Relaxed structures: ZrO2

In ZrO2, one Zr atom in 8 was replaced by La, Hf or Bi. All runs used one cell of 24 atoms, in which the atoms and the lattice relaxed.

ZrO2 (P42/mnm), relaxed in r2SCAN+D3(BJ)-ATM:
{"group": "P4_2/mnm", "cell": {"a": 4.858, "c": 3.254}, "sites": [["O", "4f", 0.1943, 0.8057, 0.5], ["Zr", "2a", 0, 0, 0]]}

La substituting for Zr in ZrO2 (P42/mnm), 1 in 8, relaxed in r2SCAN:
{"group": "Immm", "cell": {"a": 6.924, "b": 6.982, "c": 13.359}, "sites": [["La", "2a", 0, 0, 0], ["O", "4g", 0, 0.3255, 0], ["O", "4h", 0, 0.3093, 0.5], ["O", "8l", 0, 0.3053, 0.249], ["O", "8m", 0.1944, 0, 0.3789], ["O", "8m", 0.2047, 0, 0.1438], ["Zr", "2c", 0, 0, 0.5], ["Zr", "4i", 0, 0, 0.2551], ["Zr", "4j", 0, 0.5, 0.1292], ["Zr", "4j", 0, 0.5, 0.3734]]}

La substituting for Zr in ZrO2 (P42/mnm), 1 in 8, relaxed in PBEsol:
{"group": "Immm", "cell": {"a": 6.9, "b": 6.951, "c": 13.283}, "sites": [["La", "2a", 0, 0, 0], ["O", "4g", 0, 0.3248, 0], ["O", "4h", 0, 0.3092, 0.5], ["O", "8l", 0, 0.3052, 0.2493], ["O", "8m", 0.1946, 0, 0.379], ["O", "8m", 0.2042, 0, 0.1434], ["Zr", "2c", 0, 0, 0.5], ["Zr", "4i", 0, 0, 0.2552], ["Zr", "4j", 0, 0.5, 0.1291], ["Zr", "4j", 0, 0.5, 0.3737]]}

La substituting for Zr in ZrO2 (P42/mnm), 1 in 8, relaxed in r2SCAN+D3(BJ)-ATM:
{"group": "Immm", "cell": {"a": 6.911, "b": 6.967, "c": 13.347}, "sites": [["La", "2a", 0, 0, 0], ["O", "4g", 0, 0.3254, 0], ["O", "4h", 0, 0.3092, 0.5], ["O", "8l", 0, 0.3052, 0.2491], ["O", "8m", 0.1945, 0, 0.3789], ["O", "8m", 0.2046, 0, 0.1437], ["Zr", "2c", 0, 0, 0.5], ["Zr", "4i", 0, 0, 0.2551], ["Zr", "4j", 0, 0.5, 0.1292], ["Zr", "4j", 0, 0.5, 0.3735]]}

Hf substituting for Zr in ZrO2 (P42/mnm), 1 in 8, relaxed in r2SCAN:
{"group": "Immm", "cell": {"a": 6.877, "b": 6.881, "c": 13.011}, "sites": [["Hf", "2a", 0, 0, 0], ["O", "4e", 0.1954, 0.5, 0.5], ["O", "4f", 0.1945, 0.5, 0], ["O", "8l", 0, 0.1939, 0.1238], ["O", "8l", 0, 0.1942, 0.3747], ["O", "8m", 0.1942, 0.5, 0.25], ["Zr", "2c", 0, 0, 0.5], ["Zr", "4i", 0, 0, 0.2495], ["Zr", "4j", 0, 0.5, 0.1249], ["Zr", "4j", 0, 0.5, 0.3751]]}

Hf substituting for Zr in ZrO2 (P42/mnm), 1 in 8, relaxed in r2SCAN+D3(BJ)-ATM:
{"group": "Immm", "cell": {"a": 6.864, "b": 6.868, "c": 12.999}, "sites": [["Hf", "2a", 0, 0, 0], ["O", "4e", 0.1955, 0.5, 0.5], ["O", "4f", 0.1945, 0.5, 0], ["O", "8l", 0, 0.194, 0.1238], ["O", "8l", 0, 0.1942, 0.3747], ["O", "8m", 0.1943, 0.5, 0.25], ["Zr", "2c", 0, 0, 0.5], ["Zr", "4i", 0, 0, 0.2495], ["Zr", "4j", 0, 0.5, 0.1249], ["Zr", "4j", 0, 0.5, 0.3752]]}

Bi substituting for Zr in ZrO2 (P42/mnm), 1 in 8, spin-polarized, relaxed in r2SCAN:
{"group": "Immm", "cell": {"a": 6.917, "b": 6.929, "c": 13.169}, "sites": [["Bi", "2a", 0, 0, 0], ["O", "4e", 0.1845, 0.5, 0.5], ["O", "4f", 0.1928, 0.5, 0], ["O", "8l", 0, 0.1939, 0.3764], ["O", "8l", 0, 0.1998, 0.1332], ["O", "8m", 0.1942, 0.5, 0.2502], ["Zr", "2c", 0, 0, 0.5], ["Zr", "4i", 0, 0, 0.2535], ["Zr", "4j", 0, 0.5, 0.1249], ["Zr", "4j", 0, 0.5, 0.3719]]}

Bi substituting for Zr in ZrO2 (P42/mnm), 1 in 8, spin-polarized, relaxed in PBEsol:
{"group": "Immm", "cell": {"a": 6.897, "b": 6.911, "c": 13.107}, "sites": [["Bi", "2a", 0, 0, 0], ["O", "4e", 0.1838, 0.5, 0.5], ["O", "4f", 0.1928, 0.5, 0], ["O", "8l", 0, 0.1939, 0.3766], ["O", "8l", 0, 0.2002, 0.1338], ["O", "8m", 0.1942, 0.5, 0.2501], ["Zr", "2c", 0, 0, 0.5], ["Zr", "4i", 0, 0, 0.2538], ["Zr", "4j", 0, 0.5, 0.1248], ["Zr", "4j", 0, 0.5, 0.3717]]}

Bi substituting for Zr in ZrO2 (P42/mnm), 1 in 8, spin-polarized, relaxed in r2SCAN+D3(BJ)-ATM:
{"group": "Immm", "cell": {"a": 6.903, "b": 6.915, "c": 13.156}, "sites": [["Bi", "2a", 0, 0, 0], ["O", "4e", 0.1847, 0.5, 0.5], ["O", "4f", 0.1929, 0.5, 0], ["O", "8l", 0, 0.194, 0.3764], ["O", "8l", 0, 0.1998, 0.1331], ["O", "8m", 0.1942, 0.5, 0.2502], ["Zr", "2c", 0, 0, 0.5], ["Zr", "4i", 0, 0, 0.2535], ["Zr", "4j", 0, 0.5, 0.1249], ["Zr", "4j", 0, 0.5, 0.372]]}
